Crystal record: KRb5F6 (C2/m)

This crystal was derived from KF (Fm-3m) by replacing 83.3% of the K by Rb in an ordered pattern.

Method
The geometry is from PBEsol (420 eV cutoff) under symmetry constraints. Single-point runs followed with the hybrid HSEsol. Values from the machine-learned potential PET-MAD-S 1.6+D3(BJ) and r2SCAN follow a separate relaxation.

Computing times, on virtual CPUs of a shared Intel Xeon (Granite Rapids) server
Method | k-points | One run
PBEsol | 5×4×5 | 2.3 min on 1 CPU
r2SCAN | 5×4×5 | 76 s on 1 CPU
HSEsol | 3×2×3 | 5.5 min on 1 CPU
PET-MAD-S 1.6+D3(BJ) | n/a | under 1 s on 1 CPU
One run is the wall time to compute the 12-atom cell from scratch, at fixed geometry with those k-points, plus any analysis of its bands, orbitals and charges, which differs between methods.

Structure
data_KRb5F6
_symmetry_space_group_name_H-M 'C2/m'
_symmetry_Int_Tables_number 12
_cell_length_a 6.813
_cell_length_b 11.799
_cell_length_c 6.809
_cell_angle_alpha 90
_cell_angle_beta 109.49
_cell_angle_gamma 90
loop_
_atom_site_label
_atom_site_fract_x
_atom_site_fract_y
_atom_site_fract_z
F1 0.2426 0 0.755
F2 0.2441 0.1622 0.2457
K1 0 0 0
Rb1 0 0.1668 0.5
Rb2 0 0.3333 0
Rb3 0 0.5 0.5

Rb has 6 F at 2.77 to 2.85 Å; K has 6 F at 2.71 to 2.72 Å.

Properties
Property | PBEsol | HSEsol | PET-MAD-S 1.6+D3(BJ) | r2SCAN
Band gap (eV) | 5.69 | 7.66 | n/a | 6.44
Formation energy (eV/atom) | −2.671 | n/a | −2.956 | −2.879
Volume per atom (Å³) | 21.50 | n/a | 21.29 | 21.78
Bulk modulus (GPa) | 29 | n/a | 34 | n/a
Harmonic-mean electron mass (m_e) | 0.476 | n/a | n/a | 0.488
Shear modulus (GPa) | 15 | n/a | 15 | n/a

In PBEsol the gap is nearly direct in this ordered cell; the valence edge is mainly F p; the conduction edge is mainly Rb s.

Stability
At 0 K, PBEsol finds no imaginary vibration at the zone centre. Its PBEsol energy of mixing from KF and RbF in the Fm-3m structure is +3 meV/atom.